Relaxed structures: CaPb4S5

In CaPb4S5, every S atom was replaced by Se or Te. Each began in the structure of CaPb4S5, and the atoms and the lattice relaxed within its symmetry.

CaPb4S5 (I4/m), relaxed in PBEsol (VASP):
{"group": "I4/m", "cell": {"a": 9.267, "c": 5.857}, "sites": [["Ca", "2a", 0, 0, 0], ["Pb", "8h", 0.1011, 0.701, 0.5], ["S", "2b", 0, 0, 0.5], ["S", "8h", 0.0983, 0.7102, 0]]}

CaPb4S5 (I4/m), relaxed in TM (VASP):
{"group": "I4/m", "cell": {"a": 9.323, "c": 5.892}, "sites": [["Ca", "2a", 0, 0, 0], ["Pb", "8h", 0.1006, 0.7006, 0.5], ["S", "2b", 0, 0, 0.5], ["S", "8h", 0.0989, 0.7115, 0]]}

CaPb4Se5 (I4/m), relaxed in PBEsol (VASP):
{"group": "I4/m", "cell": {"a": 9.599, "c": 6.065}, "sites": [["Ca", "2a", 0, 0, 0], ["Pb", "8h", 0.1002, 0.7006, 0.5], ["Se", "2b", 0, 0, 0.5], ["Se", "8h", 0.098, 0.7075, 0]]}

CaPb4Te5 (I4/m), relaxed in PBEsol (VASP):
{"group": "I4/m", "cell": {"a": 10.162, "c": 6.42}, "sites": [["Ca", "2a", 0, 0, 0], ["Pb", "8h", 0.0994, 0.7, 0.5], ["Te", "2b", 0, 0, 0.5], ["Te", "8h", 0.0987, 0.7037, 0]]}

CaPb4Te5 (I4/m), relaxed in r2SCAN (VASP):
{"group": "I4/m", "cell": {"a": 10.305, "c": 6.51}, "sites": [["Ca", "2a", 0, 0, 0], ["Pb", "8h", 0.0995, 0.7, 0.5], ["Te", "2b", 0, 0, 0.5], ["Te", "8h", 0.0987, 0.7041, 0]]}

CaPb4Te5 (I4/m), relaxed in TM (VASP):
{"group": "I4/m", "cell": {"a": 10.198, "c": 6.444}, "sites": [["Ca", "2a", 0, 0, 0], ["Pb", "8h", 0.0993, 0.6998, 0.5], ["Te", "2b", 0, 0, 0.5], ["Te", "8h", 0.0988, 0.704, 0]]}

CaPb4Se5 (I4/m), held on the lattice of CaPb4S5, relaxed in HSE06 (VASP):
{"group": "I4/m", "cell": {"a": 9.361, "c": 5.936}, "sites": [["Ca", "2a", 0, 0, 0], ["Pb", "8h", 0.0992, 0.6998, 0.5], ["Se", "2b", 0, 0, 0.5], ["Se", "8h", 0.0988, 0.7083, 0]]}

CaPb4Se5 (I4/m), held on the lattice of CaPb4S5, relaxed in PBEsol (VASP):
{"group": "I4/m", "cell": {"a": 9.267, "c": 5.857}, "sites": [["Ca", "2a", 0, 0, 0], ["Pb", "8h", 0.0984, 0.6997, 0.5], ["Se", "2b", 0, 0, 0.5], ["Se", "8h", 0.0981, 0.7087, 0]]}

CaPb4Se5 (I4/m), held on the lattice of CaPb4S5, relaxed in r2SCAN (VASP):
{"group": "I4/m", "cell": {"a": 9.38, "c": 5.927}, "sites": [["Ca", "2a", 0, 0, 0], ["Pb", "8h", 0.0986, 0.6998, 0.5], ["Se", "2b", 0, 0, 0.5], ["Se", "8h", 0.0983, 0.7089, 0]]}
